Er2FeB2 (P42/mnm)

The starting structure is that of Nd2MoC2 (P42/mnm), with Nd replaced by Er, Mo replaced by Fe, and C replaced by B.

Method
VASP relaxed the atoms and the lattice in PBE, with PBE PAW potentials (B, Fe_pv, Er_3), a 520 eV cutoff, Gaussian smearing of 0.1 eV and 5×5×3 k-points along the computed cell's own vectors. The spins are collinear and spin–orbit coupling is left out, so no moment has an orbital part. An atom's moment is the part within a sphere round it, so the atoms' moments needn't add up to the cell's.

Computing times, on virtual CPUs of a shared server
Method | k-points | Work | Runs | Total CPU time
PBE (VASP) | 5×5×3 | 1 cell of 20 atoms, relaxed | 6 | 2.1 h
A total includes any relaxation, mostly from another method's geometry, and further runs for band edges, spin states, other properties or references, whose cells and meshes can differ.

The 4f electrons of Er are frozen in the core, as in Er³⁺, so no computed moment includes theirs. By Hund's rules the free ion has 9 μB, from spin and orbit together, and a crystal's field can lower that. The PBE formation energy is against the pure elements, each relaxed by the same method, and has no fitted corrections. In a test on known compounds, such values lay typically 0.05 eV per atom from measured enthalpies, and over 0.18 in one case of ten. It doesn't show whether the crystal is stable against other compounds.

Results
Net spin moment of the 20-atom cell, without the 4f electrons of Er: PBE gives 0.03 μB
Formation energy: PBE gives −0.113 eV/atom
Volume: PBE gives 15.80 Å³ per atom

In PBE the state given has no atom with a moment of 0.1 μB or more, and no gap or one of under 0.1 eV. Its spins started with sizes of 3 μB on Fe. The crystal was first relaxed from a start with parallel spins, and two other patterns of signs were then tried at that geometry. Both ended with much the same moments as the first. An order that wasn't tried may lie lower. The relaxation kept the symmetry of the atoms and their starting spins. Any distortions of under 0.02 Å were then averaged out.

Structure
The crystal is tetragonal, P42/mnm (No. 136), with a = 5.645 Å, c = 9.915 Å. These and the sites are of the conventional cell, and the computed one has 20 atoms.

Element | Site | Position | Spin moment in PBE, without the 4f electrons of Er (μB)
B | 4c | 0, 1/2, 0 | 0.00
B | 4e | 0, 0, 0.3573 | 0.00
Fe | 4f | 0.3285, 0.3285, 0 | 0.01
Er | 8j | 0.3032, 0.3032, 0.3432 | 0.00